Relaxed structures: VTaO4

In VTaO4 at 15 GPa, every V atom was replaced by Al, Sc, Ti or Ru. Each began in the structure of VTaO4, and the atoms and the lattice relaxed at 15 GPa within its symmetry.

AlTaO4 (Cmmm), at 15 GPa, relaxed in PBEsol (VASP):
{"group": "Cmmm", "cell": {"a": 6.274, "b": 6.339, "c": 2.948}, "sites": [["Al", "2b", 0, 0.5, 0], ["O", "4h", 0.191, 0.5, 0.5], ["O", "4i", 0, 0.2049, 0], ["Ta", "2d", 0, 0, 0.5]]}

ScTaO4 (Cmmm), at 15 GPa, relaxed in PBEsol (VASP):
{"group": "Cmmm", "cell": {"a": 6.519, "b": 6.641, "c": 3.074}, "sites": [["O", "4h", 0.2046, 0.5, 0.5], ["O", "4i", 0, 0.1902, 0], ["Sc", "2b", 0, 0.5, 0], ["Ta", "2d", 0, 0, 0.5]]}

TiTaO4 (Cmmm), at 15 GPa, relaxed in PBEsol (VASP):
{"group": "Cmmm", "cell": {"a": 6.501, "b": 6.615, "c": 2.926}, "sites": [["O", "4h", 0.1982, 0.5, 0.5], ["O", "4i", 0, 0.2063, 0], ["Ta", "2d", 0, 0, 0.5], ["Ti", "2b", 0, 0.5, 0]]}

RuTaO4 (Cmmm), at 15 GPa, relaxed in PBEsol (VASP):
{"group": "Cmmm", "cell": {"a": 6.346, "b": 6.447, "c": 3.087}, "sites": [["O", "4h", 0.1921, 0.5, 0.5], ["O", "4i", 0, 0.1945, 0], ["Ru", "2b", 0, 0.5, 0], ["Ta", "2d", 0, 0, 0.5]]}
